Relaxed structures: LaAlO3

In LaAlO3, every Al atom was replaced by Sc or Y. Each began in the structure of LaAlO3, and the atoms and the lattice relaxed within its symmetry.

LaYO3 (R-3c), unstable to distortion according to a learned potential, relaxed in PBEsol (VASP):
{"group": "R-3c", "cell": {"a": 6.017, "c": 14.463}, "sites": [["La", "6a", 0, 0, 0.25], ["O", "18e", 0, 0.3816, 0.25], ["Y", "6b", 0, 0, 0]]}
